Crystal record: HfNi3B4 (P63/m)

The starting structure is that of HfIr3B4 (P63/m), with Ir replaced by Ni.

VASP relaxed the atoms and the lattice in PBE, with PBE PAW potentials (B, Ni_pv, Hf_pv), a 520 eV cutoff, Gaussian smearing of 0.1 eV and 4×4×8 k-points along the computed cell's own vectors. The spins are collinear and spin–orbit coupling is left out, so no moment has an orbital part. An atom's moment is the part within a sphere round it, so the atoms' moments needn't add up to the cell's.

Computing times, on virtual CPUs of a shared Intel Xeon server
Method | k-points | Work | Runs | Total CPU time
PBE (VASP) | 4×4×8 | 1 cell of 16 atoms, relaxed | 5 | 44 min
A total includes any relaxation, mostly from another method's geometry, and further runs for band edges, spin states, other properties or references, whose cells and meshes can differ.

The PBE formation energy is against the pure elements, each relaxed by the same method, and has no fitted corrections. In a test on known compounds, such values lay typically 0.05 eV per atom from measured enthalpies, and over 0.18 in one case of ten. It doesn't show whether the crystal is stable against other compounds.

The crystal is hexagonal, P63/m (No. 176), with a = 7.377 Å, c = 3.184 Å. These and the sites are of the conventional cell, and the computed one has 16 atoms.

Element | Site | Position | Spin moment in PBE (μB)
B | 2b | 0, 0, 0 | 0.00
B | 6h | 0.0405, 0.5671, 1/4 | 0.00
Ni | 6h | 0.0923, 0.3130, 1/4 | 0.00
Hf | 2d | 2/3, 1/3, 1/4 | 0.00

Net spin moment of the 16-atom cell: PBE gives 0.00 μB
Formation energy: PBE gives −0.399 eV/atom
Volume: PBE gives 9.38 Å³ per atom

In PBE the state given has no atom with a moment of 0.1 μB or more, and no gap or one of under 0.1 eV. Its spins started with sizes of 1.5 μB on Ni. The crystal was first relaxed from a start with parallel spins, and two other patterns of signs were then tried at that geometry. Both ended with much the same moments as the first. An order that wasn't tried may lie lower. The relaxation kept the symmetry of the atoms and their starting spins. Any distortions of under 0.02 Å were then averaged out.